Relaxed structures: V2FeNi3

In V2FeNi3, every Fe atom was replaced by Co, Ru, Pd or Pt. Each began in the structure of V2FeNi3, and the atoms and the lattice relaxed within its symmetry.

V2FeNi3 (P4/mmm), spin-polarized, relaxed in r2SCAN (our DFT code):
{"group": "P4/mmm", "cell": {"a": 2.502, "c": 10.97}, "sites": [["Fe", "1a", 0, 0, 0], ["Ni", "1d", 0.5, 0.5, 0.5], ["Ni", "2h", 0.5, 0.5, 0.1634], ["V", "2g", 0, 0, 0.3313]]}

V2FeNi3 (P4/mmm), spin-polarized, relaxed in HSE06 (our DFT code):
{"group": "P4/mmm", "cell": {"a": 2.51, "c": 11.009}, "sites": [["Fe", "1a", 0, 0, 0], ["Ni", "1d", 0.5, 0.5, 0.5], ["Ni", "2h", 0.5, 0.5, 0.1653], ["V", "2g", 0, 0, 0.3323]]}

V2CoNi3 (P4/mmm), spin-polarized, relaxed in r2SCAN (our DFT code):
{"group": "P4/mmm", "cell": {"a": 2.48, "c": 11.009}, "sites": [["Co", "1a", 0, 0, 0], ["Ni", "1d", 0.5, 0.5, 0.5], ["Ni", "2h", 0.5, 0.5, 0.1602], ["V", "2g", 0, 0, 0.3311]]}

V2RuNi3 (P4/mmm), relaxed in r2SCAN (our DFT code):
{"group": "P4/mmm", "cell": {"a": 2.518, "c": 11.142}, "sites": [["Ni", "1d", 0.5, 0.5, 0.5], ["Ni", "2h", 0.5, 0.5, 0.1697], ["Ru", "1a", 0, 0, 0], ["V", "2g", 0, 0, 0.3358]]}

V2RuNi3 (P4/mmm), relaxed in HSE06 (our DFT code):
{"group": "P4/mmm", "cell": {"a": 2.496, "c": 11.226}, "sites": [["Ni", "1d", 0.5, 0.5, 0.5], ["Ni", "2h", 0.5, 0.5, 0.1705], ["Ru", "1a", 0, 0, 0], ["V", "2g", 0, 0, 0.3353]]}

V2PdNi3 (P4/mmm), relaxed in r2SCAN (our DFT code):
{"group": "P4/mmm", "cell": {"a": 2.556, "c": 11.024}, "sites": [["Ni", "1d", 0.5, 0.5, 0.5], ["Ni", "2h", 0.5, 0.5, 0.176], ["Pd", "1a", 0, 0, 0], ["V", "2g", 0, 0, 0.3354]]}

V2PdNi3 (P4/mmm), relaxed in HSE06 (our DFT code):
{"group": "P4/mmm", "cell": {"a": 2.528, "c": 11.212}, "sites": [["Ni", "1d", 0.5, 0.5, 0.5], ["Ni", "2h", 0.5, 0.5, 0.1772], ["Pd", "1a", 0, 0, 0], ["V", "2g", 0, 0, 0.3365]]}

V2PtNi3 (P4/mmm), relaxed in r2SCAN (our DFT code):
{"group": "P4/mmm", "cell": {"a": 2.572, "c": 11.015}, "sites": [["Ni", "1d", 0.5, 0.5, 0.5], ["Ni", "2h", 0.5, 0.5, 0.1759], ["Pt", "1a", 0, 0, 0], ["V", "2g", 0, 0, 0.3364]]}

V2PtNi3 (P4/mmm), relaxed in HSE06 (our DFT code):
{"group": "P4/mmm", "cell": {"a": 2.552, "c": 11.115}, "sites": [["Ni", "1d", 0.5, 0.5, 0.5], ["Ni", "2h", 0.5, 0.5, 0.1761], ["Pt", "1a", 0, 0, 0], ["V", "2g", 0, 0, 0.3364]]}

V2PtNi3 (P4/mmm), held on the lattice of V2FeNi3, relaxed in PBEsol (VASP):
{"group": "P4/mmm", "cell": {"a": 2.479, "c": 10.918}, "sites": [["Ni", "1d", 0.5, 0.5, 0.5], ["Ni", "2h", 0.5, 0.5, 0.1762], ["Pt", "1a", 0, 0, 0], ["V", "2g", 0, 0, 0.3371]]}

V2PtNi3 (P4/mmm), held on the lattice of V2FeNi3, relaxed in r2SCAN (our DFT code):
{"group": "P4/mmm", "cell": {"a": 2.502, "c": 10.97}, "sites": [["Ni", "1d", 0.5, 0.5, 0.5], ["Ni", "2h", 0.5, 0.5, 0.1763], ["Pt", "1a", 0, 0, 0], ["V", "2g", 0, 0, 0.337]]}

V2PtNi3 (P4/mmm), held on the lattice of V2FeNi3, relaxed in HSE06 (our DFT code):
{"group": "P4/mmm", "cell": {"a": 2.512, "c": 10.998}, "sites": [["Ni", "1d", 0.5, 0.5, 0.5], ["Ni", "2h", 0.5, 0.5, 0.176], ["Pt", "1a", 0, 0, 0], ["V", "2g", 0, 0, 0.3366]]}
